Relaxed structures: PtSSe

Sheets with different numbers of (100) layers were taken from layered PtSSe, stacked as in the bulk. Indices refer to the conventional cell of the ordered crystal (Pm). On the hexagonal axes of the simpler crystal in which S and Se aren't told apart, (100) is of the type {0001}. Each sheet stands free in vacuum, and its atoms and in-plane lattice relaxed.

PtSSe (Pm), relaxed in HSE06+D3 (VASP):
{"group": "Pm", "cell": {"a": 5.223, "b": 3.617, "c": 12.54, "beta": 90.15}, "sites": [["Pt", "1a", 0.002, 0, 0.0021], ["Pt", "1a", 0.9952, 0, 0.4944], ["Pt", "1b", 0.0126, 0.5, 0.7522], ["Pt", "1b", 0.9901, 0.5, 0.2514], ["S", "1a", 0.2233, 0, 0.3304], ["S", "1b", 0.2167, 0.5, 0.0876], ["S", "1b", 0.7643, 0.5, 0.4146], ["S", "1b", 0.7869, 0.5, 0.9168], ["Se", "1a", 0.2683, 0, 0.837], ["Se", "1a", 0.7361, 0, 0.1673], ["Se", "1a", 0.7577, 0, 0.6667], ["Se", "1b", 0.2467, 0.5, 0.5796]]}

PtSSe (Pm), relaxed in rVV10 (our DFT code):
{"group": "Pm", "cell": {"a": 5.156, "b": 3.717, "c": 12.881, "beta": 90.19}, "sites": [["Pt", "1a", 0.0018, 0, 0.0024], ["Pt", "1a", 0.9951, 0, 0.4938], ["Pt", "1b", 0.0137, 0.5, 0.7524], ["Pt", "1b", 0.9892, 0.5, 0.2513], ["S", "1a", 0.2338, 0, 0.3301], ["S", "1b", 0.2252, 0.5, 0.088], ["S", "1b", 0.7541, 0.5, 0.414], ["S", "1b", 0.7783, 0.5, 0.9169], ["Se", "1a", 0.2808, 0, 0.8372], ["Se", "1a", 0.7233, 0, 0.1676], ["Se", "1a", 0.7481, 0, 0.6665], ["Se", "1b", 0.2565, 0.5, 0.5795]]}

PtSSe (Pm), relaxed in r2SCAN+D3(BJ) (our DFT code):
{"group": "Pm", "cell": {"a": 5.235, "b": 3.632, "c": 12.587, "beta": 90.2}, "sites": [["Pt", "1a", 0.0021, 0, 0.0021], ["Pt", "1a", 0.9949, 0, 0.4944], ["Pt", "1b", 0.0129, 0.5, 0.7522], ["Pt", "1b", 0.9901, 0.5, 0.2513], ["S", "1a", 0.2262, 0, 0.3305], ["S", "1b", 0.2196, 0.5, 0.0877], ["S", "1b", 0.7611, 0.5, 0.4143], ["S", "1b", 0.7843, 0.5, 0.9168], ["Se", "1a", 0.271, 0, 0.8372], ["Se", "1a", 0.7334, 0, 0.1672], ["Se", "1a", 0.7557, 0, 0.6667], ["Se", "1b", 0.2487, 0.5, 0.5795]]}

A sheet of PtSSe (Pm), 1 layer, relaxed in HSE06+D3 (VASP):
12
Lattice="3.589 0 0 0 12.437 0 0 0 15.875" pbc="T T F"
Se 0 10.364 6.509
Se 0 4.137 6.647
S 1.795 7.256 6.673
S 1.795 1.049 6.792
Pt 0 6.282 7.912
Pt 1.795 9.31 7.856
Pt 0 12.415 7.932
Pt 1.795 3.086 8.008
S 0 8.339 9.099
S 1.795 11.343 9.069
Se 1.795 5.236 9.263
Se 0 2.025 9.363

A sheet of PtSSe (Pm), 1 layer, relaxed in rVV10 (our DFT code):
12
Lattice="3.6689 0 0 0 12.7146 0 0 0 15.875" pbc="T T F"
Se 0 10.594 6.459
Se 0 4.23 6.609
S 1.834 7.419 6.636
S 1.834 1.075 6.762
Pt 0 6.424 7.912
Pt 1.834 9.517 7.851
Pt 0 12.692 7.931
Pt 1.834 3.154 8.013
S 0 8.527 9.133
S 1.834 11.592 9.098
Se 1.834 5.353 9.305
Se 0 2.069 9.412

A sheet of PtSSe (Pm), 1 layer, relaxed in r2SCAN+D3(BJ) (our DFT code):
12
Lattice="3.6012 0 0 0 12.4794 0 0 0 15.875" pbc="T T F"
Se 0 10.399 6.493
Se 0 4.151 6.633
S 1.801 7.28 6.658
S 1.801 1.054 6.776
Pt 0 6.302 7.913
Pt 1.801 9.342 7.856
Pt 0 12.458 7.931
Pt 1.801 3.097 8.008
S 0 8.367 9.115
S 1.801 11.381 9.084
Se 1.801 5.253 9.278
Se 0 2.032 9.377

A sheet of PtSSe (Pm), 2 layers, relaxed in HSE06+D3 (VASP):
24
Lattice="3.6004 0 0 0 12.478 0 0 0 21.0335" pbc="T T F"
Se 0 10.38 6.425
Se 0 4.156 6.559
S 1.8 7.285 6.597
S 1.8 1.049 6.695
Pt 0 6.302 7.83
Pt 1.8 9.338 7.78
Pt 0 12.453 7.832
Pt 1.8 3.093 7.913
S 0 8.363 9.01
S 1.8 11.389 8.961
Se 0 2.024 9.244
Se 1.8 5.245 9.154
Se 0 10.426 11.782
Se 0 4.168 11.907
S 1.8 7.314 11.924
S 1.8 1.061 12.067
Pt 0 6.329 13.142
Pt 1.8 9.364 13.106
Pt 0 12.475 13.196
Pt 1.8 3.114 13.251
S 0 8.382 14.341
S 1.8 11.397 14.327
Se 1.8 5.278 14.49
Se 0 2.063 14.614

A sheet of PtSSe (Pm), 2 layers, relaxed in rVV10 (our DFT code):
24
Lattice="3.6887 0 0 0 12.7838 0 0 0 21.0335" pbc="T T F"
Se 0 10.631 6.424
Se 0 4.267 6.554
S 1.844 7.475 6.606
S 1.844 1.076 6.701
Pt 1.844 9.571 7.827
Pt 0 6.464 7.872
Pt 0 12.761 7.873
Pt 1.844 3.172 7.951
S 1.844 11.672 9.035
S 0 8.572 9.094
Se 1.844 5.376 9.229
Se 0 2.079 9.324
Se 0 10.676 11.689
Se 0 4.264 11.837
S 1.844 7.492 11.844
S 1.844 1.084 11.999
Pt 0 6.484 13.1
Pt 1.844 9.59 13.053
Pt 1.844 3.183 13.22
Pt 0 12.775 13.153
S 0 8.587 14.332
S 1.844 11.667 14.313
Se 1.844 5.406 14.491
Se 0 2.106 14.629

A sheet of PtSSe (Pm), 2 layers, relaxed in r2SCAN+D3(BJ) (our DFT code):
24
Lattice="3.6144 0 0 0 12.5221 0 0 0 21.0335" pbc="T T F"
Se 0 10.411 6.421
Se 0 4.166 6.543
S 1.807 7.311 6.586
S 1.807 1.046 6.682
Pt 0 6.319 7.832
Pt 1.807 9.367 7.792
Pt 0 12.493 7.839
Pt 1.807 3.1 7.913
S 0 8.385 9.036
S 1.807 11.427 8.987
Se 1.807 5.259 9.167
Se 0 2.031 9.26
Se 0 10.466 11.757
Se 0 4.187 11.894
S 1.807 7.343 11.904
S 1.807 1.07 12.045
Pt 0 6.355 13.14
Pt 1.807 9.402 13.096
Pt 0 0.002 13.187
Pt 1.807 3.129 13.248
S 1.807 11.441 14.335
S 0 8.419 14.352
Se 1.807 5.301 14.504
Se 0 2.072 14.626
